Relaxed structures: Sn2GeSeTe2

Films of Sn2GeSeTe2 with (11-20) faces were cut to different thicknesses. Each has the bulk's composition, and bare surfaces. The in-plane lattice was held at the bulk's, and all atoms relaxed.

The (11-20) surface of Sn2GeSeTe2 (P3m1), 4.3 Å film, relaxed in PBE:
12
Lattice="11.0494 0 0 0 7.5097 0 0 0 15.1693" pbc="T T F"
Te 7.111 1.336 6.549
Te 0.014 3.828 6.536
Sn 2.065 1.124 6.657
Sn 9.204 6.218 6.75
Ge 5.493 3.67 6.782
Se 3.737 6.353 6.827
Se 3.737 2.598 8.343
Sn 9.204 2.463 8.42
Ge 5.493 7.425 8.387
Sn 2.065 4.879 8.513
Te 0.014 0.073 8.633
Te 7.111 5.091 8.62

The (11-20) surface of Sn2GeSeTe2 (P3m1), 6.5 Å film, relaxed in PBE:
18
Lattice="11.0494 0 0 0 7.5097 0 0 0 17.3385" pbc="T T F"
Te 10.9 3.843 6.474
Sn 2.268 1.05 6.58
Te 7.022 1.401 6.555
Sn 9.366 6.148 6.596
Se 3.671 6.407 6.753
Ge 5.55 3.479 6.855
Ge 5.332 0.005 8.669
Te 0.105 0.143 8.669
Se 3.726 2.499 8.669
Sn 9.105 2.594 8.669
Sn 1.921 5.043 8.669
Te 7.224 5.136 8.669
Ge 5.55 3.479 10.484
Se 3.671 6.407 10.586
Sn 9.366 6.148 10.742
Sn 2.268 1.05 10.758
Te 7.022 1.401 10.783
Te 10.9 3.843 10.865

The (11-20) surface of Sn2GeSeTe2 (P3m1), 8.7 Å film, relaxed in PBE:
24
Lattice="11.0494 0 0 0 7.5097 0 0 0 19.5078" pbc="T T F"
Te 0.01 3.837 6.358
Te 7.045 1.33 6.458
Sn 9.236 6.17 6.602
Sn 2.163 1.131 6.661
Se 3.748 6.375 6.688
Ge 5.47 3.596 6.842
Sn 9.193 2.504 8.312
Ge 5.473 7.445 8.331
Sn 2.024 4.931 8.389
Se 3.727 2.57 8.504
Te 11.039 0.059 8.552
Te 7.167 5.109 8.566
Te 7.167 1.354 10.941
Te 11.039 3.814 10.955
Se 3.727 6.325 11.004
Sn 2.024 1.176 11.118
Ge 5.473 3.69 11.177
Sn 9.193 6.259 11.195
Ge 5.47 7.351 12.666
Se 3.748 2.62 12.82
Sn 2.163 4.886 12.847
Sn 9.236 2.415 12.906
Te 0.01 0.082 13.15
Te 7.045 5.085 13.05
